Triclinic HgGaI4 from first principles

This crystal was built from HgGaCl4 (P-1) by replacing Cl by I.

The geometry is from r2SCAN+D3(BJ) (our DFT code, 500 eV cutoff) under symmetry constraints. Values from the hybrid HSE06+D3(BJ) (our DFT code) and rVV10 (our DFT code) follow a separate relaxation.

Computing times, on virtual CPUs of a shared AMD EPYC server
Method | k-points | One run
r2SCAN+D3(BJ) (our DFT code) | 5×4×3 | 1.8 min on 2 CPUs
rVV10 (our DFT code) | 5×4×3 | 67 s on 2 CPUs
r2SCAN+D3(BJ)+SOC (our DFT code) | 5×4×3 | 68 s on 8 CPUs
RS-DDH (our DFT code) | 3×3×2 | 98 s on 2 CPUs
HSE06+D3(BJ) (our DFT code) | 3×2×2 | 79 s on 2 CPUs
One run is the wall time to compute the 12-atom cell from scratch, at fixed geometry with those k-points, plus any analysis of its bands, orbitals and charges, which differs between methods. One run of RS-DDH (our DFT code) leaves out the run for its permittivity. Semilocal runs correct the energies, forces and stresses of HSE06+D3(BJ) (our DFT code) for a coarse k-mesh, and a single run's time leaves them out.

Spin-orbit coupling is left out of the properties listed below, though the crystal holds Hg and I. The formation energy's elemental references include the I2 molecule. HSE06+D3(BJ) (our DFT code): In tests on layered crystals, this functional made a layer's own lattice about 1% too small, and put the layers about 3% too close. The HSE06+D3(BJ) k-mesh is coarse, which can put its gap about 0.05 eV off.

data_HgGaI4
_symmetry_space_group_name_H-M 'P-1'
_symmetry_Int_Tables_number 2
_cell_length_a 7.237
_cell_length_b 7.321
_cell_length_c 10.483
_cell_angle_alpha 83.57
_cell_angle_beta 76.17
_cell_angle_gamma 60.53
loop_
_atom_site_label
_atom_site_fract_x
_atom_site_fract_y
_atom_site_fract_z
I1 0.8857 0.182 0.3315
I2 0.2304 0.4812 0.3252
I3 0.3275 0.8319 0.0107
I4 0.4151 0.1781 0.6803
Ga1 0.6116 0.1508 0.2366
Hg1 0.0474 0.5001 0.1126

Property | Method and value
Band gap (eV) | r2SCAN+D3(BJ) gives 2.24, HSE06+D3(BJ) gives 2.85, rVV10 gives 1.53
Formation energy (eV/atom) | r2SCAN+D3(BJ) gives −0.732, HSE06+D3(BJ) gives −0.804, rVV10 gives −0.724
Volume per atom (Å³) | r2SCAN+D3(BJ) gives 39.13, HSE06+D3(BJ) gives 36.68, rVV10 gives 38.65
Bulk modulus (GPa) | HSE06+D3(BJ) gives 13, rVV10 gives 14

In r2SCAN+D3(BJ) the gap is indirect; the valence edge is mainly I p; the conduction edge is mainly Hg s and I p. Local-orbital LDA in the program CP2K has no result, as its relaxation didn't settle in 14 steps.

At 0 K, r2SCAN+D3(BJ) finds no imaginary vibration at the zone centre.